Ti3Co2PdSi3 (Cm)

This crystal was derived from Ti3Co2NiSi3 (Cm; itself made from CoSi2 by substitution) by replacing Ni by Pd.

How was it computed?
The geometry is from r2SCAN (VASP, 450 eV cutoff) under symmetry constraints. Single-point runs followed with GAM (VASP). Values from PBEsol (VASP) and the machine-learned potential PET-OMat-S follow a separate relaxation.

Computing times, on virtual CPUs of a shared Intel Xeon server
Method | k-points | One run
r2SCAN (VASP) | 8×6×8 | 3.6 min on 16 CPUs
PBEsol (VASP) | 8×6×8 | 2.7 min on 4 CPUs
GAM (VASP) | 8×6×8 | 4.3 min on 2 CPUs
PET-OMat-S | n/a | under 1 s on 1 CPU
One run is the wall time to compute the 9-atom cell from scratch, at fixed geometry with those k-points, plus any analysis of its bands, orbitals and charges, which differs between methods.

The cell's proportions changed by 35% as it relaxed. The properties listed below are for a state with no moment on Co. GAM is a nonseparable gradient functional of the Minnesota family, made for molecules, including those with transition metals. The density of states is a broadened average over interpolated bands, and can be 20% or more from the value at the Fermi level itself.

Where are the atoms?
The crystal is monoclinic (Cm). Its primitive cell in extended XYZ format, in Å:
9
Lattice="1.0758 -3.7024 0 -2.766 -0.8037 -4.512 4.034 3.1797 -4.4441" pbc="T T T"
Si 1.378 0.4 -1.855
Si 2.919 -1.159 -5.28
Si -0.591 -0.172 -3.954
Ti 2.426 0.705 -7.499
Ti 0.909 -1.743 -7.032
Ti 0.038 -1.996 -1.182
Co 2.377 -1.317 -8.89
Co 0.965 0.28 -5.639
Pd 1.298 -1.63 -3.45

What does the calculation predict?
Property | r2SCAN | PBEsol | PET-OMat-S | GAM
Formation energy (eV/atom) | −0.361 | −0.456 | −0.411 | n/a
Volume per atom (Å³) | 14.69 | 14.38 | 14.91 | n/a
Bulk modulus (GPa) | n/a | n/a | 138 | n/a
Density of states at E_F (states/eV per atom) | 0.63 | 0.68 | n/a | 0.72

It has no band gap in r2SCAN, and the states at the Fermi level are mainly Ti d and Co d.

What is known of its stability?
At 0 K, PET-OMat-S finds no imaginary vibration in a supercell of 72 atoms.